Sc2GeSi2 (P4/mbm)

Sc2GeSi2 was built from Sc2AlSi2 (P4/mbm) by replacing Al by Ge.

Structure relaxed by r2SCAN in our DFT code. Also run on that structure: the hybrid HSE06 (our DFT code). Relaxed separately: PBEsol (our DFT code) and the machine-learned potential MACE-MPA-0.

Computing times, on virtual CPUs of a shared AMD EPYC server
Method | k-points | One run
r2SCAN (our DFT code) | 5×5×8 | 28 s on 1 CPU
PBEsol (our DFT code) | 5×5×8 | 21 s on 1 CPU
r2SCAN+rVV10 (VASP) | 5×5×8 | not given
HSE06 (our DFT code) | 5×5×8 | 52 s on 4 CPUs
HSEsol (our DFT code) | 5×5×8 | 50 s on 4 CPUs
MACE-MPA-0 | n/a | under 1 s on 1 CPU
One run is the wall time to compute the 10-atom cell from scratch, at fixed geometry with those k-points, plus any analysis of its bands, orbitals and charges, which differs between methods.

A machine-learned potential finds that this structure, once disturbed, distorts and gains at least 45 meV per atom. In a related crystal, the density of states at E_F still moved on a denser k-mesh. HSE06 tends to make a metal's bands too wide and its moments too large, so a GGA is often nearer to measurement. The density of states is a broadened average over interpolated bands, and can be 20% or more from the value at the Fermi level itself.

Method | Formation energy (eV/atom) | Volume per atom (Å³) | Density of states at E_F (states/eV per atom)
r2SCAN | −0.600 | 17.86 | 0.39
HSE06 | n/a | n/a | 0.32
PBEsol | −0.668 | 17.41 | 0.42
MACE-MPA-0 | −0.582 | 17.97 | n/a

It has no band gap in r2SCAN, and the states at the Fermi level are mainly Sc d. It has none in HSE06 or HSEsol either.

At 0 K, PBEsol finds it unstable, with imaginary vibration at the zone centre (down to 49i cm⁻¹).

The crystal is tetragonal (P4/mbm). Its primitive cell in extended XYZ format, in Å:
10
Lattice="6.749 0 0 0 6.749 0 0 0 3.9202" pbc="T T T"
Ge 0 0 1.96
Ge 3.374 3.374 1.96
Si 2.55 5.924 1.96
Si 4.199 0.825 1.96
Si 0.825 2.55 1.96
Si 5.924 4.199 1.96
Sc 1.202 4.577 0
Sc 5.547 2.172 0
Sc 2.172 1.202 0
Sc 4.577 5.547 0